Crystal record: Ga5Al3Sb8 (Amm2)

The starting structure is that of GaSb (F-43m), with 3/8 of the Ga replaced by Al in one ordered arrangement.

How was it computed?
Structure relaxed by r2SCAN in the program VASP. Also run on that structure: the hybrid HSE06 (VASP). Relaxed separately: PBEsol (VASP).

Computing times, on virtual CPUs of a shared Intel Xeon server
Method | k-points | One run
r2SCAN (VASP) | 8×3×3 | not given
r2SCAN (GPAW) | 8×3×3 | 22 min on 8 CPUs
PBEsol (VASP) | 8×3×3 | not given
TPSS (VASP) | 8×3×3 | not given
DD-PBE0 (VASP) | 4×2×2 | not given
HSE06 (VASP) | 4×2×2 | not given
One run is the wall time to compute the 16-atom cell from scratch, at fixed geometry with those k-points, plus any analysis of its bands, orbitals and charges, which differs between methods. One run of DD-PBE0 (VASP) leaves out the run for its permittivity.

Spin-orbit coupling is left out of the properties listed below, though the crystal holds Sb.

Where are the atoms?
The crystal is orthorhombic (Amm2). Its primitive cell in extended XYZ format, in Å:
16
Lattice="4.3526 0 0 0 8.7029 6.1536 0 -8.7029 6.1536" pbc="T T T"
Al 0 2.181 4.607
Al 0 -2.181 4.607
Al 2.176 0 7.711
Ga 0 6.524 4.625
Ga 2.176 0 1.52
Ga 2.176 4.347 7.692
Ga 0 -6.524 4.625
Ga 2.176 -4.347 7.692
Sb 2.176 6.52 6.156
Sb 0 0 3.056
Sb 2.176 2.177 6.154
Sb 0 4.338 9.223
Sb 2.176 -2.177 6.154
Sb 0 0 9.257
Sb 2.176 -6.52 6.156
Sb 0 -4.338 9.223

Al has 4 Sb at 2.67 to 2.68 Å; Ga has 4 Sb at 2.66 Å.

What is known of its stability?
At 0 K, the machine-learned potential PET-OMAD-S finds no imaginary vibration in a supercell of 64 atoms.

What does the calculation predict?
Property | r2SCAN | HSE06 | PBEsol
Band gap (eV) | 0.88 | 1.19 | 0.47
Formation energy (eV/atom) | −0.239 | n/a | −0.115
Volume per atom (Å³) | 29.14 | n/a | 28.87
Harmonic-mean electron mass (m_e) | n/a | n/a | 0.032
Harmonic-mean hole mass (m_e) | 0.11 | n/a | 0.08

In r2SCAN the valence edge is mainly Sb p; the conduction edge is mainly Ga s and Sb s.